Computed properties of Sr2Pd4BiAsP2 (Amm2)

Sr2Pd4BiAsP2 was built from SrPd2AsSb (I4mm; itself made from SrPd2As2 by substitution) by replacing Sb by P, then replacing 50% of the As by Bi in an ordered pattern.

Method
VASP relaxed the cell in PBEsol, with PBE PAW potentials (P, As, Sr_sv, Pd, Bi_d), a 450 eV cutoff, Gaussian smearing of 0.1 eV. A copy was also relaxed with the machine-learned potential SevenNet-0.

Computing times, on virtual CPUs of a shared Intel Xeon server
Method | k-points | One run
PBEsol (VASP) | 6×6×5 | 3.2 min on 1 CPU
SCAN (VASP) | 6×6×5 | 2.5 min on 4 CPUs
SevenNet-0 | n/a | under 1 s on 1 CPU
One run is the wall time to compute the 10-atom cell from scratch, at fixed geometry with those k-points, plus any analysis of its bands, orbitals and charges, which differs between methods.

The formation energy's elemental references include orthorhombic P. The density of states is a broadened average over interpolated bands, and can be 20% or more from the value at the Fermi level itself.

Structure
The crystal is orthorhombic (Amm2). Its primitive cell in POSCAR format:
Sr2Pd4BiAsP2
1.0
-2.2106 2.2106 5.0316
2.2106 -2.2106 5.0316
4.4608 4.4608 0
Bi As Sr Pd P
1 1 2 4 2
Direct
0.8705 0.8705 0.5
0.3956 0.3956 0
0.5068 0.5068 0.5
0.9899 0.9899 0
0.4631 0.0122 0.224
0.0122 0.4631 0.776
0.0122 0.4631 0.224
0.4631 0.0122 0.776
0.639 0.639 0
0.1477 0.1477 0.5

Properties
Property | Method and value
Formation energy (eV/atom) | PBEsol gives −0.759, SevenNet-0 gives −0.759
Volume per atom (Å³) | PBEsol gives 19.85, SevenNet-0 gives 21.08
Bulk modulus (GPa) | SevenNet-0 gives 78
Density of states within 0.4 eV of E_F (states/eV per atom) | PBEsol gives 0.40

It has no band gap in PBEsol.

Stability
At 0 K, SevenNet-0 finds it unstable, with imaginary vibration in a supercell of 80 atoms (down to 29i cm⁻¹).